Relaxed structures from a DFT study of Cd on Ge's site in GeTe (R3m)

They can include metastable forms and reference structures, such as a clean host or a free molecule. Learned potentials proposed many of the starting structures, and made any amorphous part.

A periodic cell (CdGe24Te25), relaxed in r2SCAN+rVV10:
50
Lattice="0 0 -10.8076 10.4285 6.0209 -3.6025 0 -12.0418 -3.6025" pbc="T T T"
Ge 8.309 -4.856 -14.477
Ge 10.405 -1.186 -14.467
Te 2.12 -6.013 -12.964
Te 6.264 -6.016 -12.952
Te 4.186 -2.403 -12.961
Te 8.368 -2.414 -12.972
Te 6.265 1.205 -12.955
Te 0.043 -9.545 -12.937
Te 8.317 4.796 -12.941
Ge 4.164 -7.265 -10.866
Ge 8.335 -7.227 -10.896
Ge 6.233 -3.61 -10.868
Ge 10.411 -3.616 -10.887
Ge 4.184 -0.032 -10.854
Ge 8.337 -0.01 -10.874
Ge 10.377 3.599 -10.873
Ge 2.079 -3.609 -10.847
Ge 6.233 3.592 -10.846
Te 4.196 -4.817 -9.356
Te 8.367 -4.802 -9.376
Te 6.286 -1.184 -9.358
Te 2.102 -8.422 -9.338
Te 0.025 -4.789 -9.336
Te 2.182 -1.218 -9.338
Te 4.181 2.406 -9.337
Te 8.354 2.406 -9.345
Ge 2.064 -6.023 -7.258
Ge 4.179 -2.444 -7.27
Ge 6.227 1.21 -7.259
Ge 10.421 1.186 -7.264
Ge 6.207 -6.049 -7.233
Ge 8.344 -2.427 -7.243
Ge 2.079 1.199 -7.239
Te 0.022 -7.219 -5.754
Te 4.176 -7.225 -5.751
Te 2.098 -3.594 -5.771
Te 0.016 0.003 -5.75
Te 8.367 0.012 -5.751
Te 6.299 -3.613 -5.731
Te 4.193 -0.001 -5.737
Te 6.281 3.623 -5.741
Ge 4.158 -4.828 -3.676
Ge 2.067 -1.214 -3.685
Ge 6.241 -1.227 -3.656
Ge 4.159 2.397 -3.69
Cd 0.005 -12.032 -3.621
Ge 2.07 -8.411 -3.65
Ge 8.296 2.374 -3.633
Te 0.024 -2.4 -2.17
Te 2.055 1.182 -2.153

A periodic cell (CdGe24Te25, charge -2), relaxed in r2SCAN+rVV10:
50
Lattice="0 0 -10.8076 10.4285 6.0209 -3.6025 0 -12.0418 -3.6025" pbc="T T T"
Ge 8.331 -4.816 -14.53
Ge 10.394 -1.27 -14.532
Te 2.105 -5.966 -12.955
Te 6.281 -5.998 -12.968
Te 4.202 -2.397 -12.966
Te 8.35 -2.397 -12.967
Te 6.249 1.219 -12.952
Te 0.027 -9.579 -12.893
Te 8.27 4.774 -12.865
Ge 6.31 3.641 -10.97
Ge 4.154 -7.232 -10.902
Ge 6.283 -3.675 -10.884
Ge 10.409 -3.609 -10.887
Ge 8.328 -0.017 -10.889
Ge 10.425 3.606 -10.927
Ge 2.065 -3.614 -10.843
Ge 4.171 -0.019 -10.825
Te 0.024 -12.026 -9.387
Te 2.109 -8.41 -9.37
Te 0.028 -4.806 -9.352
Te 4.208 -4.82 -9.363
Te 6.314 -1.212 -9.352
Te 8.376 2.42 -9.367
Te 8.398 -4.816 -9.327
Te 2.151 -1.209 -9.293
Te 4.168 2.407 -9.344
Ge 2.064 -6.039 -7.293
Ge 4.098 -2.406 -7.331
Ge 2.082 1.199 -7.323
Ge 6.247 1.19 -7.298
Ge 10.386 1.261 -7.282
Ge 8.322 4.805 -7.276
Ge 6.23 -6.06 -7.238
Ge 8.332 -2.43 -7.24
Te 0.025 -7.202 -5.758
Te 2.1 -3.611 -5.762
Te 4.203 0.007 -5.768
Te 8.361 0.034 -5.76
Te 6.288 3.631 -5.753
Te 4.179 -7.241 -5.742
Te 6.28 -3.596 -5.748
Ge 4.148 -4.823 -3.684
Ge 2.075 -1.225 -3.684
Ge 6.23 -1.216 -3.692
Ge 4.122 2.38 -3.694
Ge 2.067 -8.426 -3.619
Ge 8.299 2.402 -3.639
Te 2.095 1.208 -2.158
Te 0.024 -2.356 -2.122
Cd 0.011 0.005 -0.182

A periodic cell (CdGe24Te25, charge -1, atomic moments summing to 0.5 μB), relaxed in r2SCAN+rVV10:
50
Lattice="0 0 -10.8076 10.4285 6.0209 -3.6025 0 -12.0418 -3.6025" pbc="T T T"
Ge 8.317 -4.841 -14.497
Ge 10.397 -1.225 -14.496
Te 2.114 -5.99 -12.958
Te 6.27 -6.008 -12.957
Te 4.191 -2.4 -12.956
Te 8.357 -2.406 -12.965
Te 0.032 -9.568 -12.903
Te 6.257 1.208 -12.948
Te 8.294 4.783 -12.891
Ge 4.163 -7.256 -10.878
Ge 8.329 -7.232 -10.881
Ge 6.261 -3.642 -10.866
Ge 10.417 -3.614 -10.874
Ge 8.335 -0.015 -10.88
Ge 6.264 3.611 -10.893
Ge 10.395 3.597 -10.893
Ge 2.078 -3.612 -10.838
Ge 4.178 -0.035 -10.83
Te 4.2 -4.822 -9.351
Te 8.376 -4.807 -9.352
Te 6.303 -1.199 -9.351
Te 2.105 -8.414 -9.35
Te 0.026 -4.797 -9.34
Te 2.162 -1.218 -9.303
Te 4.18 2.409 -9.34
Te 8.363 2.408 -9.35
Ge 2.065 -6.03 -7.266
Ge 4.14 -2.433 -7.295
Ge 2.082 1.2 -7.264
Ge 6.232 1.204 -7.273
Ge 10.407 1.221 -7.263
Ge 6.223 -6.056 -7.23
Ge 8.343 -2.429 -7.234
Te 2.098 -3.604 -5.762
Te 0.019 0.006 -5.757
Te 8.359 0.019 -5.751
Te 0.023 -7.214 -5.747
Te 4.176 -7.232 -5.744
Te 6.291 -3.608 -5.734
Te 4.199 0.001 -5.749
Te 6.283 3.624 -5.742
Ge 4.154 -4.823 -3.683
Ge 2.075 -1.212 -3.672
Ge 6.238 -1.223 -3.664
Ge 4.134 2.382 -3.69
Cd 10.425 6.016 -3.694
Ge 2.06 -8.415 -3.627
Ge 8.301 2.39 -3.631
Te 2.085 1.201 -2.151
Te 0.025 -2.385 -2.147

A periodic cell (CdGe49Te50), relaxed in r2SCAN+rVV10:
100
Lattice="10.4285 -6.0209 -7.205 0 12.0418 -7.205 10.4285 6.0209 7.205" pbc="T T T"
Cd 10.419 6.021 -14.39
Ge 10.429 3.581 -10.864
Ge 8.331 7.151 -10.85
Ge 12.527 7.15 -10.854
Te 10.426 -1.143 -9.371
Te 8.333 2.47 -9.384
Te 12.511 2.473 -9.382
Te 6.243 6.064 -9.36
Te 10.424 6.076 -9.375
Te 14.606 6.066 -9.366
Te 4.164 9.69 -9.37
Te 8.333 9.678 -9.366
Te 12.512 9.677 -9.368
Te 16.68 9.687 -9.37
Ge 10.428 1.148 -7.251
Ge 8.348 4.764 -7.253
Ge 12.508 4.765 -7.249
Ge 6.268 8.377 -7.24
Ge 10.427 8.365 -7.232
Ge 14.59 8.374 -7.242
Ge 4.201 11.969 -7.225
Ge 8.353 11.984 -7.234
Ge 12.507 11.982 -7.233
Ge 16.651 11.97 -7.224
Te 8.333 0.061 -5.77
Te 12.514 0.058 -5.771
Te 6.247 3.667 -5.767
Te 10.422 3.663 -5.772
Te 14.6 3.666 -5.761
Te 4.172 7.275 -5.771
Te 8.335 7.267 -5.76
Te 12.511 7.27 -5.76
Te 16.677 7.273 -5.771
Te 6.263 10.885 -5.755
Te 14.583 10.881 -5.756
Te 10.422 -3.461 -5.749
Te 2.156 10.852 -5.735
Te 10.426 10.873 -5.749
Te 18.682 10.851 -5.731
Ge 6.262 -1.266 -3.626
Ge 14.595 -1.268 -3.629
Ge 10.428 -1.22 -3.609
Ge 4.197 2.362 -3.639
Ge 8.341 2.366 -3.611
Ge 12.515 2.368 -3.613
Ge 16.658 2.363 -3.637
Ge 2.082 5.977 -3.634
Ge 6.261 5.976 -3.608
Ge 10.428 5.977 -3.629
Ge 14.595 5.981 -3.608
Ge 18.778 5.974 -3.634
Ge 4.195 9.585 -3.638
Ge 8.349 9.584 -3.612
Ge 12.511 9.582 -3.611
Ge 16.661 9.583 -3.634
Ge 6.264 13.195 -3.636
Ge 10.428 13.177 -3.64
Ge 14.596 13.194 -3.634
Te 2.051 1.236 -2.166
Te 18.798 1.236 -2.164
Te 4.163 4.872 -2.156
Te 8.342 4.871 -2.154
Te 12.507 4.871 -2.155
Te 16.681 4.871 -2.157
Te 8.338 12.094 -2.155
Te 12.511 12.094 -2.157
Te 10.424 15.719 -2.189
Te 6.257 1.264 -2.147
Te 10.425 1.284 -2.135
Te 14.588 1.263 -2.148
Te 6.261 8.469 -2.13
Te 10.425 8.475 -2.14
Te 14.586 8.47 -2.126
Ge 2.089 3.599 -0.017
Ge 6.25 3.559 -0.03
Ge 10.429 3.554 -0.017
Ge 14.608 3.557 -0.029
Ge 18.767 3.601 -0.019
Ge 4.18 7.19 -0.035
Ge 8.338 7.176 -0.017
Ge 12.519 7.178 -0.017
Ge 16.679 7.193 -0.036
Ge 6.263 10.773 -0.027
Ge 10.431 10.79 -0.029
Ge 14.595 10.774 -0.027
Ge 8.327 14.403 -0.015
Ge 12.531 14.407 -0.015
Te 8.331 2.462 1.442
Te 12.516 2.459 1.443
Te 4.169 2.468 1.451
Te 16.679 2.467 1.452
Te 6.247 6.082 1.454
Te 10.423 6.074 1.455
Te 14.603 6.082 1.453
Te 8.351 9.683 1.453
Te 12.499 9.684 1.458
Te 10.423 13.304 1.45
Ge 8.342 4.764 3.55
Ge 12.517 4.766 3.548
Ge 10.429 8.368 3.546

A periodic cell (CdGe49Te50, charge -2), relaxed in r2SCAN+rVV10:
100
Lattice="10.4285 -6.0209 -7.205 0 12.0418 -7.205 10.4285 6.0209 7.205" pbc="T T T"
Ge 10.426 3.564 -10.847
Ge 8.344 7.157 -10.835
Ge 12.512 7.151 -10.84
Te 10.426 -1.156 -9.358
Te 8.345 2.466 -9.371
Te 12.501 2.466 -9.375
Te 6.251 6.069 -9.356
Te 14.6 6.072 -9.357
Te 4.165 9.685 -9.355
Te 8.345 9.686 -9.363
Te 12.509 9.683 -9.365
Te 16.69 9.685 -9.351
Te 10.425 6.079 -9.343
Ge 10.431 1.168 -7.227
Ge 8.338 4.757 -7.236
Ge 12.522 4.756 -7.239
Ge 2.107 8.402 -7.19
Ge 6.275 8.368 -7.217
Ge 10.432 8.408 -7.216
Ge 14.586 8.368 -7.219
Ge 18.752 8.406 -7.187
Ge 4.172 11.962 -7.199
Ge 8.365 11.971 -7.226
Ge 12.497 11.974 -7.233
Ge 16.68 11.961 -7.193
Te 6.248 3.661 -5.751
Te 10.428 3.675 -5.754
Te 10.425 -3.485 -5.716
Te 8.333 0.081 -5.746
Te 12.523 0.079 -5.749
Te 14.609 3.668 -5.75
Te 4.193 7.266 -5.733
Te 8.352 7.268 -5.749
Te 12.504 7.267 -5.75
Te 16.661 7.264 -5.737
Te 2.167 10.863 -5.705
Te 6.29 10.877 -5.737
Te 10.432 10.902 -5.715
Te 14.562 10.879 -5.736
Te 18.685 10.866 -5.689
Ge 10.431 -1.283 -3.663
Ge 4.135 9.593 -3.68
Ge 16.715 9.59 -3.674
Ge 6.261 -1.255 -3.614
Ge 14.604 -1.255 -3.614
Ge 4.138 2.34 -3.643
Ge 16.715 2.336 -3.647
Ge 8.347 2.363 -3.611
Ge 12.513 2.359 -3.615
Ge 2.084 5.966 -3.621
Ge 6.244 5.979 -3.617
Ge 10.428 5.988 -3.589
Ge 14.611 5.98 -3.611
Ge 18.77 5.963 -3.621
Ge 8.324 9.58 -3.612
Ge 12.534 9.578 -3.605
Ge 6.266 13.182 -3.616
Ge 10.428 13.243 -3.613
Ge 14.595 13.182 -3.62
Te 6.245 1.273 -2.166
Te 14.61 1.271 -2.168
Te 12.5 12.094 -2.153
Te 2.057 1.237 -2.118
Te 18.792 1.237 -2.122
Te 10.428 1.273 -2.142
Te 4.163 4.866 -2.147
Te 8.338 4.881 -2.134
Te 12.514 4.879 -2.132
Te 16.685 4.862 -2.145
Te 6.255 8.477 -2.147
Te 10.427 8.496 -2.125
Te 14.593 8.475 -2.133
Te 8.352 12.093 -2.149
Te 10.43 15.734 -2.105
Ge 10.427 3.542 -0.051
Ge 6.263 3.548 -0.022
Ge 14.595 3.549 -0.02
Ge 2.08 3.578 0.006
Ge 18.779 3.586 0.005
Ge 4.183 7.181 -0.039
Ge 8.347 7.173 -0.035
Ge 12.515 7.176 -0.034
Ge 16.674 7.175 -0.038
Ge 6.264 10.772 -0.038
Ge 10.428 10.785 -0.01
Ge 14.596 10.774 -0.034
Te 8.346 2.446 1.449
Te 10.426 6.074 1.442
Te 12.505 2.445 1.455
Te 4.177 2.46 1.46
Te 16.68 2.462 1.46
Te 6.251 6.081 1.452
Te 14.6 6.078 1.455
Te 8.331 9.691 1.455
Te 12.516 9.691 1.456
Te 10.426 13.315 1.468
Ge 8.357 4.764 3.593
Ge 12.511 4.76 3.594
Ge 10.426 8.356 3.576
Cd 10.416 6.029 7.064

A periodic cell (CdGe49Te50, charge -1, atomic moments summing to 0.5 μB), relaxed in r2SCAN+rVV10:
100
Lattice="10.4285 -6.0209 -7.205 0 12.0418 -7.205 10.4285 6.0209 7.205" pbc="T T T"
Ge 10.429 3.574 -10.846
Ge 8.341 7.149 -10.838
Ge 12.519 7.149 -10.841
Te 8.342 2.47 -9.365
Te 12.506 2.47 -9.366
Te 10.427 6.077 -9.35
Te 4.164 9.689 -9.351
Te 8.339 9.68 -9.358
Te 12.511 9.677 -9.358
Te 16.684 9.688 -9.351
Te 10.424 -1.149 -9.348
Te 6.248 6.068 -9.345
Te 14.598 6.068 -9.348
Ge 8.349 -2.43 -7.197
Ge 10.429 1.159 -7.225
Ge 8.346 4.762 -7.233
Ge 12.514 4.759 -7.232
Ge 2.108 8.396 -7.194
Ge 6.269 8.372 -7.219
Ge 10.429 8.388 -7.214
Ge 14.59 8.37 -7.219
Ge 18.751 8.395 -7.19
Ge 4.184 11.965 -7.197
Ge 8.357 11.978 -7.223
Ge 12.504 11.981 -7.224
Ge 16.672 11.967 -7.196
Te 10.426 -3.482 -5.726
Te 8.334 0.072 -5.743
Te 12.52 0.072 -5.747
Te 6.249 3.668 -5.746
Te 10.426 3.67 -5.749
Te 14.605 3.667 -5.744
Te 4.18 7.268 -5.742
Te 8.343 7.271 -5.742
Te 12.507 7.27 -5.743
Te 16.671 7.266 -5.743
Te 2.16 10.856 -5.707
Te 6.274 10.881 -5.736
Te 10.428 10.89 -5.724
Te 14.576 10.88 -5.734
Te 18.692 10.861 -5.704
Ge 6.261 -1.257 -3.611
Ge 10.432 -1.262 -3.634
Ge 14.598 -1.259 -3.613
Ge 16.69 2.347 -3.627
Ge 4.173 2.351 -3.628
Ge 8.345 2.367 -3.601
Ge 12.515 2.365 -3.601
Ge 2.083 5.969 -3.614
Ge 6.255 5.98 -3.598
Ge 10.429 5.983 -3.597
Ge 14.607 5.981 -3.598
Ge 18.775 5.969 -3.614
Ge 4.166 9.588 -3.643
Ge 8.336 9.582 -3.596
Ge 12.524 9.581 -3.596
Ge 16.691 9.587 -3.641
Ge 6.262 13.19 -3.612
Ge 10.43 13.205 -3.614
Ge 14.595 13.189 -3.612
Te 2.057 1.237 -2.134
Te 18.797 1.237 -2.131
Te 6.254 1.272 -2.144
Te 10.426 1.274 -2.132
Te 14.599 1.27 -2.146
Te 4.166 4.869 -2.142
Te 8.339 4.878 -2.132
Te 12.514 4.879 -2.133
Te 16.686 4.866 -2.142
Te 6.26 8.474 -2.122
Te 10.426 8.486 -2.123
Te 14.59 8.474 -2.118
Te 8.342 12.097 -2.139
Te 12.505 12.095 -2.139
Te 10.425 15.724 -2.139
Ge 10.43 3.548 -0.019
Ge 2.081 3.59 0.006
Ge 6.253 3.555 -0.018
Ge 14.609 3.555 -0.016
Ge 4.181 7.187 -0.028
Ge 8.342 7.173 -0.014
Ge 12.516 7.174 -0.013
Ge 16.681 7.187 -0.027
Ge 6.262 10.772 -0.024
Ge 10.43 10.789 -0.007
Ge 14.596 10.774 -0.021
Te 4.17 2.465 1.465
Te 8.335 2.455 1.46
Te 12.516 2.456 1.462
Te 16.68 2.464 1.47
Te 6.246 6.081 1.464
Te 10.425 6.075 1.466
Te 14.605 6.083 1.465
Te 8.34 9.687 1.468
Te 12.51 9.685 1.469
Te 10.426 13.308 1.468
Ge 8.349 4.765 3.581
Ge 12.512 4.764 3.581
Ge 10.43 8.363 3.576
Cd 10.427 6.008 7.13

A periodic cell (CdGe49Te50), relaxed in r2SCAN+rVV10:
100
Lattice="10.4285 -6.0209 -7.205 0 12.0418 -7.205 10.4285 6.0209 7.205" pbc="T T T"
Ge 8.35 7.226 -10.852
Ge 10.424 3.616 -10.85
Ge 12.503 7.227 -10.85
Te 10.425 -1.204 -9.371
Te 8.337 2.415 -9.371
Te 12.512 2.415 -9.371
Te 6.26 6.018 -9.375
Te 10.428 6.025 -9.376
Te 14.594 6.018 -9.374
Te 4.172 9.637 -9.373
Te 8.348 9.639 -9.374
Te 12.504 9.64 -9.373
Te 16.682 9.638 -9.372
Ge 8.344 -2.382 -7.212
Ge 12.508 -2.383 -7.214
Ge 10.426 1.202 -7.237
Ge 8.342 4.817 -7.228
Ge 12.511 4.818 -7.229
Ge 2.108 8.422 -7.207
Ge 6.257 8.429 -7.233
Ge 10.426 8.427 -7.232
Ge 14.596 8.43 -7.234
Ge 18.744 8.424 -7.207
Ge 4.193 12.03 -7.209
Ge 16.659 12.029 -7.209
Te 10.427 -3.548 -5.751
Te 8.338 0.011 -5.768
Te 12.516 0.009 -5.767
Te 6.252 3.614 -5.757
Te 10.427 3.608 -5.772
Te 14.598 3.614 -5.757
Te 4.178 7.219 -5.762
Te 8.34 7.223 -5.768
Te 12.513 7.224 -5.769
Te 16.675 7.218 -5.763
Te 6.267 10.836 -5.765
Te 10.426 10.846 -5.757
Te 14.586 10.837 -5.766
Te 2.158 10.8 -5.741
Te 18.696 10.802 -5.743
Ge 6.259 -1.207 -3.631
Ge 10.425 -1.182 -3.64
Ge 14.594 -1.206 -3.628
Ge 4.181 2.421 -3.63
Ge 8.344 2.423 -3.609
Ge 12.508 2.421 -3.61
Ge 16.67 2.421 -3.631
Ge 2.079 6.023 -3.623
Ge 6.262 6.027 -3.61
Ge 10.424 6.022 -3.62
Ge 14.588 6.025 -3.61
Ge 18.771 6.025 -3.623
Ge 4.184 9.626 -3.633
Ge 8.342 9.626 -3.61
Ge 12.509 9.628 -3.609
Ge 16.666 9.626 -3.636
Ge 10.426 13.227 -3.637
Ge 14.607 13.25 -3.626
Ge 6.243 13.252 -3.626
Te 2.06 1.187 -2.171
Te 6.255 1.209 -2.163
Te 14.598 1.209 -2.163
Te 18.792 1.188 -2.17
Te 4.172 4.818 -2.162
Te 12.509 4.824 -2.15
Te 16.681 4.818 -2.162
Te 8.342 12.042 -2.164
Te 12.511 12.042 -2.163
Te 10.427 15.692 -2.17
Te 10.427 1.223 -2.139
Te 8.341 4.822 -2.15
Te 6.269 8.421 -2.138
Te 10.428 8.427 -2.149
Te 14.583 8.42 -2.137
Ge 8.347 0.009 -0.027
Ge 12.503 0.008 -0.026
Ge 6.249 3.612 -0.019
Ge 10.425 3.609 -0.023
Ge 14.602 3.613 -0.019
Ge 4.179 7.231 -0.022
Ge 8.335 7.234 -0.022
Ge 12.515 7.234 -0.019
Ge 16.672 7.231 -0.022
Ge 6.252 10.829 -0.023
Ge 14.598 10.831 -0.023
Ge 10.426 10.851 -0.018
Te 4.171 2.411 1.444
Te 8.34 2.41 1.44
Te 12.512 2.412 1.44
Te 16.68 2.408 1.443
Te 6.259 6.021 1.443
Te 10.425 6.022 1.434
Te 14.595 6.024 1.442
Te 8.341 9.639 1.441
Te 12.512 9.639 1.44
Te 10.426 13.243 1.443
Ge 8.336 4.82 3.551
Ge 12.516 4.82 3.551
Ge 10.425 8.424 3.551
Cd 10.429 5.997 7.177

A periodic cell (CdGe24Te25), relaxed in HSE06:
50
Lattice="0 0 -10.8076 10.4285 6.0209 -3.6025 0 -12.0418 -3.6025" pbc="T T T"
Ge 8.31 -4.858 -14.477
Ge 10.403 -1.182 -14.455
Cd 0.014 -12.03 -14.408
Te 2.119 -6.014 -12.969
Te 6.263 -6.019 -12.96
Te 4.188 -2.399 -12.966
Te 8.359 -2.414 -12.978
Te 6.266 1.198 -12.959
Te 8.289 4.781 -12.953
Te 0.038 -9.515 -12.94
Ge 4.167 -7.259 -10.855
Ge 6.227 -3.614 -10.864
Ge 10.413 -3.618 -10.893
Ge 8.339 -0.01 -10.869
Ge 10.378 3.601 -10.874
Ge 2.088 -3.615 -10.839
Ge 4.188 -0.03 -10.847
Ge 6.227 3.59 -10.842
Te 4.193 -4.813 -9.353
Te 8.376 -4.809 -9.386
Te 6.285 -1.188 -9.366
Te 8.353 2.406 -9.356
Te 2.106 -8.421 -9.348
Te 0.023 -4.788 -9.339
Te 2.207 -1.236 -9.342
Te 4.178 2.408 -9.337
Ge 2.063 -6.023 -7.254
Ge 4.18 -2.446 -7.253
Ge 6.229 1.212 -7.251
Ge 10.416 1.178 -7.258
Ge 8.334 4.811 -7.293
Ge 6.208 -6.048 -7.227
Ge 8.347 -2.412 -7.236
Ge 2.077 1.196 -7.239
Te 0.02 -7.221 -5.763
Te 4.175 -7.222 -5.755
Te 2.092 -3.601 -5.775
Te 0.009 -0.001 -5.755
Te 6.298 -3.611 -5.736
Te 4.194 0.005 -5.746
Te 8.361 0.009 -5.748
Te 6.279 3.622 -5.747
Ge 4.161 -4.821 -3.665
Ge 2.074 -1.217 -3.689
Ge 6.243 -1.227 -3.651
Ge 4.17 2.402 -3.681
Ge 2.072 -8.406 -3.641
Ge 8.296 2.374 -3.626
Te 0.026 -2.388 -2.181
Te 2.05 1.179 -2.171

A periodic cell (CdGe24Te25, charge -1, net moment 1 μB), relaxed in HSE06:
50
Lattice="0 0 -10.8076 10.4285 6.0209 -3.6025 0 -12.0418 -3.6025" pbc="T T T"
Ge 8.322 -4.842 -14.493
Ge 10.4 -1.223 -14.485
Te 2.11 -5.99 -12.961
Te 6.27 -6.009 -12.969
Te 4.194 -2.401 -12.961
Te 8.357 -2.408 -12.974
Te 6.258 1.205 -12.957
Te 0.034 -9.541 -12.91
Te 8.268 4.769 -12.898
Ge 4.163 -7.25 -10.866
Ge 6.26 -3.645 -10.861
Ge 10.417 -3.616 -10.877
Ge 8.334 -0.016 -10.874
Ge 6.255 3.606 -10.885
Ge 10.398 3.602 -10.89
Ge 2.079 -3.612 -10.828
Ge 4.181 -0.031 -10.822
Te 2.107 -8.417 -9.359
Te 4.201 -4.819 -9.355
Te 8.389 -4.816 -9.358
Te 6.301 -1.204 -9.357
Te 8.364 2.409 -9.365
Te 0.022 -4.798 -9.342
Te 2.186 -1.227 -9.308
Te 4.173 2.407 -9.335
Ge 2.063 -6.029 -7.262
Ge 4.144 -2.431 -7.282
Ge 2.077 1.197 -7.266
Ge 6.235 1.204 -7.263
Ge 10.404 1.218 -7.259
Ge 8.33 4.806 -7.278
Ge 6.222 -6.054 -7.221
Ge 8.344 -2.423 -7.226
Te 0.02 -7.213 -5.756
Te 4.176 -7.231 -5.752
Te 2.096 -3.605 -5.77
Te 0.016 0.005 -5.767
Te 4.195 0.006 -5.758
Te 8.361 0.019 -5.752
Te 6.289 -3.608 -5.738
Te 6.283 3.626 -5.75
Ge 4.154 -4.821 -3.67
Ge 2.079 -1.217 -3.672
Ge 6.24 -1.225 -3.66
Ge 4.141 2.386 -3.679
Cd 10.424 6.015 -3.686
Ge 2.066 -8.413 -3.617
Ge 8.3 2.389 -3.62
Te 0.026 -2.372 -2.153
Te 2.076 1.195 -2.162

A periodic cell (CdGe24Te25, charge -2), relaxed in HSE06:
50
Lattice="0 0 -10.8076 10.4285 6.0209 -3.6025 0 -12.0418 -3.6025" pbc="T T T"
Ge 8.331 -4.819 -14.514
Ge 10.399 -1.264 -14.525
Te 2.107 -5.966 -12.963
Te 6.277 -5.999 -12.978
Te 4.204 -2.404 -12.966
Te 8.351 -2.398 -12.976
Te 6.25 1.214 -12.963
Te 0.023 -9.568 -12.889
Te 4.17 -9.631 -12.948
Te 8.255 4.765 -12.859
Ge 6.308 3.64 -10.964
Ge 2.086 -10.835 -10.922
Ge 4.151 -7.23 -10.893
Ge 6.279 -3.673 -10.882
Ge 10.412 -3.608 -10.872
Ge 8.333 -0.018 -10.886
Ge 10.418 3.601 -10.911
Ge 2.066 -3.616 -10.839
Ge 4.17 -0.019 -10.81
Te 2.107 -8.406 -9.377
Te 6.281 -8.413 -9.366
Te 0.025 -4.802 -9.358
Te 4.205 -4.822 -9.372
Te 6.319 -1.214 -9.361
Te 8.371 2.415 -9.374
Te 8.39 -4.811 -9.344
Te 2.152 -1.217 -9.285
Ge 2.055 -6.033 -7.288
Ge 4.107 -2.407 -7.322
Ge 6.245 1.189 -7.288
Ge 10.389 1.252 -7.28
Ge 8.326 4.807 -7.264
Ge 6.231 -6.057 -7.234
Ge 8.332 -2.431 -7.237
Te 0.02 -7.198 -5.763
Te 4.175 -7.238 -5.758
Te 2.098 -3.607 -5.774
Te 6.284 -3.598 -5.753
Te 0.029 0.015 -5.79
Te 4.201 0.007 -5.779
Te 8.358 0.028 -5.77
Cd 0.005 -12.038 -3.786
Ge 4.148 -4.817 -3.681
Ge 2.083 -1.221 -3.668
Ge 6.23 -1.224 -3.688
Ge 4.131 2.383 -3.693
Ge 2.066 -8.424 -3.606
Ge 8.298 2.402 -3.635
Te 2.113 1.221 -2.173
Te 0.03 -2.369 -2.138

A periodic cell (CdGe24Te25), relaxed in DD-RSH-CAM:
50
Lattice="0 0 -10.8076 10.4285 6.0209 -3.6025 0 -12.0418 -3.6025" pbc="T T T"
Ge 8.309 -4.859 -14.488
Ge 10.402 -1.178 -14.469
Te 2.12 -6.013 -12.955
Te 4.186 -2.399 -12.952
Te 8.36 -2.415 -12.963
Te 0.039 -9.515 -12.921
Te 6.261 -6.019 -12.945
Te 6.265 1.198 -12.945
Te 8.291 4.782 -12.931
Ge 4.168 -7.261 -10.87
Ge 2.085 -3.613 -10.854
Ge 6.223 -3.611 -10.881
Ge 10.414 -3.618 -10.904
Ge 4.187 -0.03 -10.86
Ge 8.34 -0.011 -10.884
Ge 6.226 3.589 -10.853
Ge 10.377 3.6 -10.885
Te 8.364 -4.802 -9.376
Te 6.286 -1.187 -9.352
Te 2.104 -8.419 -9.332
Te 0.024 -4.786 -9.324
Te 4.193 -4.815 -9.339
Te 2.208 -1.236 -9.323
Te 4.176 2.407 -9.324
Te 8.352 2.404 -9.341
Ge 2.063 -6.023 -7.267
Ge 4.184 -2.449 -7.267
Ge 8.347 -2.415 -7.25
Ge 6.228 1.213 -7.266
Ge 10.417 1.173 -7.275
Ge 8.336 4.812 -7.307
Ge 6.206 -6.048 -7.24
Ge 2.078 1.197 -7.25
Te 2.092 -3.599 -5.761
Te 0.02 -7.222 -5.749
Te 4.175 -7.223 -5.741
Te 6.301 -3.612 -5.722
Te 0.009 0 -5.741
Te 4.193 0.002 -5.73
Te 8.36 0.01 -5.734
Te 6.282 3.623 -5.733
Ge 2.071 -8.407 -3.654
Ge 4.161 -4.821 -3.68
Ge 2.074 -1.216 -3.7
Ge 6.243 -1.228 -3.664
Ge 4.175 2.405 -3.704
Cd 0.014 -12.03 -3.633
Ge 8.296 2.372 -3.638
Te 0.026 -2.402 -2.171
Te 2.063 1.186 -2.161

A periodic cell (CdGe24Te25, charge -1, net moment 1 μB), relaxed in DD-RSH-CAM:
50
Lattice="0 0 -10.8076 10.4285 6.0209 -3.6025 0 -12.0418 -3.6025" pbc="T T T"
Ge 8.32 -4.842 -14.505
Ge 10.399 -1.219 -14.498
Te 6.269 -6.01 -12.951
Te 8.356 -2.407 -12.959
Te 0.034 -9.543 -12.891
Te 2.112 -5.99 -12.946
Te 4.192 -2.401 -12.947
Te 6.258 1.205 -12.94
Te 8.272 4.772 -12.881
Ge 4.163 -7.251 -10.882
Ge 6.254 -3.641 -10.878
Ge 10.417 -3.616 -10.89
Ge 8.334 -0.016 -10.888
Ge 6.254 3.606 -10.897
Ge 10.398 3.601 -10.902
Ge 2.077 -3.611 -10.844
Ge 4.181 -0.031 -10.838
Te 2.106 -8.415 -9.343
Te 0.023 -4.797 -9.327
Te 4.199 -4.819 -9.341
Te 8.378 -4.809 -9.35
Te 2.184 -1.226 -9.289
Te 6.302 -1.202 -9.343
Te 4.173 2.406 -9.323
Te 8.362 2.409 -9.347
Ge 2.064 -6.03 -7.275
Ge 4.147 -2.433 -7.295
Ge 2.079 1.198 -7.276
Ge 6.235 1.205 -7.278
Ge 10.405 1.211 -7.275
Ge 8.33 4.807 -7.292
Ge 6.219 -6.053 -7.236
Ge 8.343 -2.425 -7.241
Te 2.096 -3.606 -5.755
Te 0.017 0.005 -5.752
Te 0.02 -7.215 -5.743
Te 4.176 -7.232 -5.735
Te 6.29 -3.608 -5.724
Te 4.196 0.004 -5.742
Te 8.359 0.018 -5.737
Te 6.285 3.626 -5.736
Ge 4.154 -4.821 -3.684
Ge 2.079 -1.216 -3.686
Ge 6.24 -1.224 -3.673
Ge 4.145 2.388 -3.699
Cd 10.427 6.017 -3.705
Ge 2.065 -8.412 -3.633
Ge 8.299 2.386 -3.635
Te 2.086 1.2 -2.154
Te 0.027 -2.385 -2.144
